Trigonal Ga4AlN4As from first principles

Ga4AlN4As was derived from Ga4AlN4P (R3m; itself made from GaN by substitution) by replacing P by As.

We optimised the atoms and lattice with plane-wave r2SCAN in our DFT code, keeping the symmetry. For comparison we relaxed it with the hybrid HSE06 (our DFT code), PBEsol (our DFT code) and the machine-learned potential PET-OMAD-S.

Computing times, on virtual CPUs of a shared Intel Xeon server
Method | k-points | One run
r2SCAN (our DFT code) | 10×10×10 | 2.8 min on 2 CPUs
PBEsol (our DFT code) | 10×10×10 | 2.9 min on 1 CPU
MS-B86bl (VASP) | 10×10×10 | not given
HSE12s (our DFT code) | 10×10×10 | 2.6 min on 16 CPUs
HSE06 (our DFT code) | 10×10×10 | 1.7 min on 16 CPUs
PET-OMAD-S | n/a | under 1 s on 1 CPU
One run is the wall time to compute the 10-atom cell from scratch, at fixed geometry with those k-points, plus any analysis of its bands, orbitals and charges, which differs between methods.

HSE06 tends to make a metal's bands too wide and its moments too large, so a GGA is often nearer to measurement. The density of states is a broadened average over interpolated bands, and can be 20% or more from the value at the Fermi level itself.

The crystal is trigonal (R3m). Its primitive cell in fractional coordinates:
a, b, c = 3.297, 3.297, 14.023 Å; α, β, γ = 96.75°, 96.75°, 60°
N 0.2429 0.2429 0.7288
N 0.8475 0.8475 0.5426
N 0.4526 0.4526 0.3579
N 0.0578 0.0578 0.1735
Al 0.5887 0.5887 0.766
As 0.6476 0.6476 0.9427
Ga 0.0115 0.0115 0.0345
Ga 0.1951 0.1951 0.5853
Ga 0.8004 0.8004 0.4013
Ga 0.4058 0.4058 0.2173

Property | r2SCAN | HSE06 | PBEsol | PET-OMAD-S
Formation energy (eV/atom) | −0.503 | −0.414 | −0.445 | −0.485
Volume per atom (Å³) | 13.08 | 13.07 | 12.92 | 13.00
Bulk modulus (GPa) | n/a | n/a | n/a | 140
Density of states at E_F (states/eV per atom) | 0.10 | 0.07 | 0.13 | n/a
Highest phonon at Γ (cm⁻¹) | 662 | n/a | 653 | 659

It has no band gap in r2SCAN. It has none in HSE12s or HSE06 either.

At 0 K, r2SCAN finds no imaginary vibration at the zone centre.